Crystal record: Ta2W3C2N3 (P3m1)

The starting structure is that of WN (P-6m2), with 2/5 of the N replaced by C and 2/5 of the W replaced by Ta in one ordered arrangement.

We optimised the atoms and lattice with plane-wave PBEsol in VASP, keeping the symmetry. For comparison we relaxed it with the machine-learned potential PET-OMAD-S.

Computing times, on virtual CPUs of a shared server
Method | k-points | One run
PBEsol (VASP) | 13×13×3 | not given
r2SCAN (Quantum ESPRESSO) | 13×13×3 | 7.3 min on 16 CPUs
PET-OMAD-S | n/a | under 1 s on 1 CPU
One run is the wall time to compute the 10-atom cell from scratch, at fixed geometry with those k-points, plus any analysis of its bands, orbitals and charges, which differs between methods.

The density of states is a broadened average over interpolated bands, and can be 20% or more from the value at the Fermi level itself. The formation energy's elemental references include diamond-cubic C.

The crystal is trigonal (P3m1). Its primitive cell in POSCAR format:
Ta2W3C2N3
1.0
-1.4539 2.5183 0
-1.4539 -2.5183 0
0 0 14.2198
C N Ta W
2 3 2 3
Direct
0.6667 0.3333 0.3956
0.6667 0.3333 0.8008
0.6667 0.3333 0.9976
0.6667 0.3333 0.2001
0.6667 0.3333 0.6052
0 0 0.0993
0 0 0.5001
0 0 0.3003
0 0 0.7023
0 0 0.8987

Method | Formation energy (eV/atom) | Volume per atom (Å³) | Bulk modulus (GPa) | Density of states at E_F (states/eV per atom)
PBEsol | −0.705 | 10.41 | n/a | 0.18
PET-OMAD-S | −0.687 | 10.42 | 353 | n/a

It has no band gap in PBEsol, and the states at the Fermi level are mainly W d and Ta d.

At 0 K, PET-OMAD-S finds no imaginary vibration in a supercell of 40 atoms.